Relaxed structures: Ti3Co5Al2

Biaxial strain was applied to Ti3Co5Al2 in the (001) plane. Positive strain is tensile. The atoms and the rest of the lattice relaxed, so that the only stress is the imposed one.

Ti3Co5Al2 (P4/mmm), -1.2% biaxial strain in the (001) plane, spin-polarized, relaxed in PBEsol (VASP):
{"group": "P4/mmm", "cell": {"a": 2.873, "c": 14.556}, "sites": [["Al", "2g", 0, 0, 0.3034], ["Co", "1c", 0.5, 0.5, 0], ["Co", "2h", 0.5, 0.5, 0.2047], ["Co", "2h", 0.5, 0.5, 0.4033], ["Ti", "1b", 0, 0, 0.5], ["Ti", "2g", 0, 0, 0.1051]]}

Ti3Co5Al2 (P4/mmm), +1.2% biaxial strain in the (001) plane, spin-polarized, relaxed in PBEsol (VASP):
{"group": "P4/mmm", "cell": {"a": 2.943, "c": 14.197}, "sites": [["Al", "2g", 0, 0, 0.3027], ["Co", "1c", 0.5, 0.5, 0], ["Co", "2h", 0.5, 0.5, 0.2029], ["Co", "2h", 0.5, 0.5, 0.4023], ["Ti", "1b", 0, 0, 0.5], ["Ti", "2g", 0, 0, 0.1049]]}

Ti3Co5Al2 (P4/mmm), +2.4% biaxial strain in the (001) plane, spin-polarized, relaxed in PBEsol (VASP):
{"group": "P4/mmm", "cell": {"a": 2.978, "c": 13.921}, "sites": [["Al", "2g", 0, 0, 0.3017], ["Co", "1c", 0.5, 0.5, 0], ["Co", "2h", 0.5, 0.5, 0.2003], ["Co", "2h", 0.5, 0.5, 0.4009], ["Ti", "1b", 0, 0, 0.5], ["Ti", "2g", 0, 0, 0.1037]]}

Ti3Co5Al2 (P4/mmm), +2.4% biaxial strain in the (001) plane, other dimensions held, spin-polarized, relaxed in PBEsol (VASP):
{"group": "P4/mmm", "cell": {"a": 2.978, "c": 14.365}, "sites": [["Al", "2g", 0, 0, 0.3028], ["Co", "1c", 0.5, 0.5, 0], ["Co", "2h", 0.5, 0.5, 0.2027], ["Co", "2h", 0.5, 0.5, 0.4027], ["Ti", "1b", 0, 0, 0.5], ["Ti", "2g", 0, 0, 0.1048]]}
